Relaxed structures: CuGaAsCl

A uniaxial stress strained CuGaAsCl along [010]. Positive strain is tensile. Indices refer to the conventional cell of the ordered crystal (Cc). The atoms and the rest of the lattice relaxed, so that the only stress is the imposed one.

CuGaAsCl (Cc), relaxed in PBE (VASP):
{"group": "Cc", "cell": {"a": 8.509, "b": 7.9, "c": 7.042, "beta": 124.82}, "sites": [["As", "4a", 0.1221, 0.0997, 0.7409], ["Cl", "4a", 0.0931, 0.4008, 0.2187], ["Cu", "4a", 0.0959, 0.1528, 0.0478], ["Ga", "4a", 0.4609, 0.1698, 0.9675]]}

CuGaAsCl (Cc), -1.5% uniaxial strain along [010], relaxed in PBE (VASP):
{"group": "Cc", "cell": {"a": 8.545, "b": 7.781, "c": 7.092, "beta": 124.79}, "sites": [["As", "4a", 0.1227, 0.0985, 0.7414], ["Cl", "4a", 0.0923, 0.4021, 0.2196], ["Cu", "4a", 0.0973, 0.1546, 0.0456], ["Ga", "4a", 0.4597, 0.1698, 0.9684]]}

CuGaAsCl (Cc), -0.75% uniaxial strain along [010], relaxed in PBE (VASP):
{"group": "Cc", "cell": {"a": 8.524, "b": 7.84, "c": 7.067, "beta": 124.78}, "sites": [["As", "4a", 0.1224, 0.0991, 0.7411], ["Cl", "4a", 0.0928, 0.4015, 0.2191], ["Cu", "4a", 0.0964, 0.1536, 0.0467], ["Ga", "4a", 0.4603, 0.1697, 0.968]]}

CuGaAsCl (Cc), +0.75% uniaxial strain along [010], relaxed in PBE (VASP):
{"group": "Cc", "cell": {"a": 8.5, "b": 7.959, "c": 7.018, "beta": 124.87}, "sites": [["As", "4a", 0.122, 0.1001, 0.7408], ["Cl", "4a", 0.0931, 0.4, 0.2184], ["Cu", "4a", 0.0955, 0.152, 0.0489], ["Ga", "4a", 0.4613, 0.1699, 0.9669]]}

CuGaAsCl (Cc), +1.5% uniaxial strain along [010], relaxed in PBE (VASP):
{"group": "Cc", "cell": {"a": 8.49, "b": 8.018, "c": 6.995, "beta": 124.91}, "sites": [["As", "4a", 0.3781, 0.3993, 0.7593], ["Cl", "4a", 0.4068, 0.1011, 0.2818], ["Cu", "4a", 0.4049, 0.349, 0.4499], ["Ga", "4a", 0.0382, 0.3297, 0.534]]}

CuGaAsCl (Cc), +1.5% uniaxial strain along [010], other dimensions held, relaxed in PBE (VASP):
{"group": "Cc", "cell": {"a": 8.512, "b": 8.018, "c": 7.041, "beta": 124.83}, "sites": [["As", "4a", 0.1229, 0.1014, 0.7416], ["Cl", "4a", 0.0913, 0.3973, 0.2161], ["Cu", "4a", 0.0954, 0.1491, 0.0493], ["Ga", "4a", 0.4625, 0.1695, 0.9681]]}
